Relaxed structures: CaCu3Ir4O12

In CaCu3Ir4O12, one Cu atom in 6 was replaced by Ni, Ag or Au. All runs used one cell of 40 atoms, in which the atoms and the lattice relaxed.

CaCu3Ir4O12 (Im-3), relaxed in r2SCAN:
{"group": "Im-3", "cell": {"a": 7.445}, "sites": [["Ca", "2a", 0, 0, 0], ["Cu", "6b", 0, 0, 0.5], ["Ir", "8c", 0.25, 0.25, 0.25], ["O", "24g", 0, 0.307, 0.1685]]}

CaCu3Ir4O12 (Im-3), relaxed in PBEsol:
{"group": "Im-3", "cell": {"a": 7.426}, "sites": [["Ca", "2a", 0, 0, 0], ["Cu", "6b", 0, 0, 0.5], ["Ir", "8c", 0.25, 0.25, 0.25], ["O", "24g", 0, 0.3052, 0.1689]]}

CaCu3Ir4O12 (Im-3), relaxed in HSE06:
{"group": "Im-3", "cell": {"a": 7.408}, "sites": [["Ca", "2a", 0, 0, 0], ["Cu", "6b", 0, 0, 0.5], ["Ir", "8c", 0.25, 0.25, 0.25], ["O", "24g", 0, 0.3124, 0.1675]]}

Ni substituting for Cu in CaCu3Ir4O12 (Im-3), 1 in 6, relaxed in r2SCAN:
{"group": "Pmmm", "cell": {"a": 7.422, "b": 7.433, "c": 7.452}, "sites": [["Ca", "1a", 0, 0, 0], ["Ca", "1h", 0.5, 0.5, 0.5], ["Cu", "1b", 0.5, 0, 0], ["Cu", "1c", 0, 0, 0.5], ["Cu", "1d", 0.5, 0, 0.5], ["Cu", "1f", 0.5, 0.5, 0], ["Cu", "1g", 0, 0.5, 0.5], ["Ir", "8A", 0.2494, 0.2507, 0.2496], ["Ni", "1e", 0, 0.5, 0], ["O", "4u", 0, 0.1688, 0.3067], ["O", "4v", 0.5, 0.3311, 0.1923], ["O", "4w", 0.3051, 0, 0.1666], ["O", "4x", 0.195, 0.5, 0.3333], ["O", "4y", 0.1693, 0.3162, 0], ["O", "4z", 0.33, 0.1907, 0.5]]}

Ni substituting for Cu in CaCu3Ir4O12 (Im-3), 1 in 6, relaxed in PBEsol:
{"group": "Pmmm", "cell": {"a": 7.401, "b": 7.408, "c": 7.431}, "sites": [["Ca", "1a", 0, 0, 0], ["Ca", "1h", 0.5, 0.5, 0.5], ["Cu", "1b", 0.5, 0, 0], ["Cu", "1c", 0, 0, 0.5], ["Cu", "1d", 0.5, 0, 0.5], ["Cu", "1f", 0.5, 0.5, 0], ["Cu", "1g", 0, 0.5, 0.5], ["Ir", "8A", 0.249, 0.2511, 0.2497], ["Ni", "1e", 0, 0.5, 0], ["O", "4u", 0, 0.1692, 0.305], ["O", "4v", 0.5, 0.3306, 0.1939], ["O", "4w", 0.3028, 0, 0.1667], ["O", "4x", 0.1969, 0.5, 0.3336], ["O", "4y", 0.1693, 0.3162, 0], ["O", "4z", 0.3298, 0.1923, 0.5]]}

Ni substituting for Cu in CaCu3Ir4O12 (Im-3), 1 in 6, relaxed in HSE06:
{"group": "Pmmm", "cell": {"a": 7.341, "b": 7.404, "c": 7.46}, "sites": [["Ca", "1a", 0, 0, 0], ["Ca", "1h", 0.5, 0.5, 0.5], ["Cu", "1b", 0.5, 0, 0], ["Cu", "1d", 0.5, 0, 0.5], ["Cu", "1e", 0, 0.5, 0], ["Cu", "1f", 0.5, 0.5, 0], ["Cu", "1g", 0, 0.5, 0.5], ["Ir", "8A", 0.249, 0.2501, 0.2501], ["Ni", "1c", 0, 0, 0.5], ["O", "4u", 0, 0.1703, 0.3172], ["O", "4v", 0.5, 0.3295, 0.1855], ["O", "4w", 0.3085, 0, 0.1658], ["O", "4x", 0.1909, 0.5, 0.3343], ["O", "4y", 0.1678, 0.3139, 0], ["O", "4z", 0.3326, 0.1886, 0.5]]}

Ag substituting for Cu in CaCu3Ir4O12 (Im-3), 1 in 6, relaxed in r2SCAN:
{"group": "Pmmm", "cell": {"a": 7.469, "b": 7.477, "c": 7.488}, "sites": [["Ag", "1c", 0, 0, 0.5], ["Ca", "1a", 0, 0, 0], ["Ca", "1h", 0.5, 0.5, 0.5], ["Cu", "1b", 0.5, 0, 0], ["Cu", "1d", 0.5, 0, 0.5], ["Cu", "1e", 0, 0.5, 0], ["Cu", "1f", 0.5, 0.5, 0], ["Cu", "1g", 0, 0.5, 0.5], ["Ir", "8A", 0.252, 0.2518, 0.2479], ["O", "4u", 0, 0.3084, 0.1683], ["O", "4v", 0.5, 0.1948, 0.3317], ["O", "4w", 0.1746, 0, 0.2904], ["O", "4x", 0.3322, 0.5, 0.1944], ["O", "4y", 0.3094, 0.1709, 0], ["O", "4z", 0.1939, 0.3306, 0.5]]}

Ag substituting for Cu in CaCu3Ir4O12 (Im-3), 1 in 6, relaxed in PBEsol:
{"group": "Pmmm", "cell": {"a": 7.445, "b": 7.461, "c": 7.465}, "sites": [["Ag", "1c", 0, 0, 0.5], ["Ca", "1a", 0, 0, 0], ["Ca", "1h", 0.5, 0.5, 0.5], ["Cu", "1b", 0.5, 0, 0], ["Cu", "1d", 0.5, 0, 0.5], ["Cu", "1e", 0, 0.5, 0], ["Cu", "1f", 0.5, 0.5, 0], ["Cu", "1g", 0, 0.5, 0.5], ["Ir", "8A", 0.2518, 0.2518, 0.2481], ["O", "4u", 0, 0.3067, 0.1688], ["O", "4v", 0.5, 0.1962, 0.3312], ["O", "4w", 0.1746, 0, 0.2896], ["O", "4x", 0.3319, 0.5, 0.1961], ["O", "4y", 0.3076, 0.1713, 0], ["O", "4z", 0.1956, 0.3304, 0.5]]}

Ag substituting for Cu in CaCu3Ir4O12 (Im-3), 1 in 6, relaxed in HSE06:
{"group": "Pmmm", "cell": {"a": 7.43, "b": 7.443, "c": 7.449}, "sites": [["Ag", "1e", 0, 0.5, 0], ["Ca", "1a", 0, 0, 0], ["Ca", "1h", 0.5, 0.5, 0.5], ["Cu", "1b", 0.5, 0, 0], ["Cu", "1c", 0, 0, 0.5], ["Cu", "1d", 0.5, 0, 0.5], ["Cu", "1f", 0.5, 0.5, 0], ["Cu", "1g", 0, 0.5, 0.5], ["Ir", "8A", 0.2517, 0.2479, 0.2521], ["O", "4u", 0, 0.2969, 0.173], ["O", "4v", 0.5, 0.1893, 0.3334], ["O", "4w", 0.1691, 0, 0.3146], ["O", "4x", 0.3316, 0.5, 0.1878], ["O", "4y", 0.3135, 0.1671, 0], ["O", "4z", 0.1898, 0.333, 0.5]]}

Au substituting for Cu in CaCu3Ir4O12 (Im-3), 1 in 6, relaxed in r2SCAN:
{"group": "Pmmm", "cell": {"a": 7.446, "b": 7.462, "c": 7.539}, "sites": [["Au", "1e", 0, 0.5, 0], ["Ca", "1a", 0, 0, 0], ["Ca", "1h", 0.5, 0.5, 0.5], ["Cu", "1b", 0.5, 0, 0], ["Cu", "1c", 0, 0, 0.5], ["Cu", "1d", 0.5, 0, 0.5], ["Cu", "1f", 0.5, 0.5, 0], ["Cu", "1g", 0, 0.5, 0.5], ["Ir", "8A", 0.2518, 0.248, 0.2537], ["O", "4u", 0, 0.1691, 0.3101], ["O", "4v", 0.5, 0.3305, 0.1945], ["O", "4w", 0.3053, 0, 0.1679], ["O", "4x", 0.1961, 0.5, 0.334], ["O", "4y", 0.1751, 0.2987, 0], ["O", "4z", 0.3325, 0.1921, 0.5]]}

Au substituting for Cu in CaCu3Ir4O12 (Im-3), 1 in 6, relaxed in PBEsol:
{"group": "Pmmm", "cell": {"a": 7.428, "b": 7.441, "c": 7.513}, "sites": [["Au", "1e", 0, 0.5, 0], ["Ca", "1a", 0, 0, 0], ["Ca", "1h", 0.5, 0.5, 0.5], ["Cu", "1b", 0.5, 0, 0], ["Cu", "1c", 0, 0, 0.5], ["Cu", "1d", 0.5, 0, 0.5], ["Cu", "1f", 0.5, 0.5, 0], ["Cu", "1g", 0, 0.5, 0.5], ["Ir", "8A", 0.2516, 0.2484, 0.2537], ["O", "4u", 0, 0.1695, 0.3082], ["O", "4v", 0.5, 0.3301, 0.1958], ["O", "4w", 0.3038, 0, 0.1685], ["O", "4x", 0.1974, 0.5, 0.3335], ["O", "4y", 0.1749, 0.2975, 0], ["O", "4z", 0.3325, 0.1943, 0.5]]}

Au substituting for Cu in CaCu3Ir4O12 (Im-3), 1 in 6, relaxed in HSE06:
{"group": "Pmmm", "cell": {"a": 7.412, "b": 7.441, "c": 7.486}, "sites": [["Au", "1e", 0, 0.5, 0], ["Ca", "1a", 0, 0, 0], ["Ca", "1h", 0.5, 0.5, 0.5], ["Cu", "1b", 0.5, 0, 0], ["Cu", "1c", 0, 0, 0.5], ["Cu", "1d", 0.5, 0, 0.5], ["Cu", "1f", 0.5, 0.5, 0], ["Cu", "1g", 0, 0.5, 0.5], ["Ir", "8A", 0.2522, 0.2477, 0.2528], ["O", "4u", 0, 0.1676, 0.3144], ["O", "4v", 0.5, 0.3321, 0.1898], ["O", "4w", 0.311, 0, 0.1667], ["O", "4x", 0.1918, 0.5, 0.3349], ["O", "4y", 0.1745, 0.3023, 0], ["O", "4z", 0.3323, 0.1866, 0.5]]}
